Relaxed structures: TiMoS4

Superlattices of TiMoS4 and TiMoSe4 were built with (0001) interfaces. Each has n planes of S and then n of Se, and n was varied. Each stands free: its atoms and lattice relaxed, so the two kinds of layer share one in-plane lattice. The two pure crystals are given unstrained, in the same structure.

TiMoSe2S2 (P-6m2), 2 + 2 superlattice, relaxed in rev-vdW-DF2 (VASP):
{"group": "P-6m2", "cell": {"a": 3.316, "c": 12.35}, "sites": [["Mo", "1d", "1/3", "2/3", 0.5], ["S", "2h", "1/3", "2/3", 0.122], ["Se", "2g", 0, 0, 0.3648], ["Ti", "1a", 0, 0, 0]]}

TiMoSe2S2 (P3m1), 4 + 4 superlattice, relaxed in rev-vdW-DF2 (VASP):
{"group": "P3m1", "cell": {"a": 3.308, "c": 24.974}, "sites": [["Mo", "1c", "2/3", "1/3", 0.2447], ["Mo", "1c", "2/3", "1/3", 0.7551], ["S", "1b", "1/3", "2/3", 0.6941], ["S", "1b", "1/3", "2/3", 0.8161], ["S", "1c", "2/3", "1/3", 0.0566], ["S", "1c", "2/3", "1/3", 0.9356], ["Se", "1b", "1/3", "2/3", 0.1777], ["Se", "1b", "1/3", "2/3", 0.3117], ["Se", "1c", "2/3", "1/3", 0.4375], ["Se", "1c", "2/3", "1/3", 0.5707], ["Ti", "1b", "1/3", "2/3", 0.5041], ["Ti", "1b", "1/3", "2/3", 0.996]]}
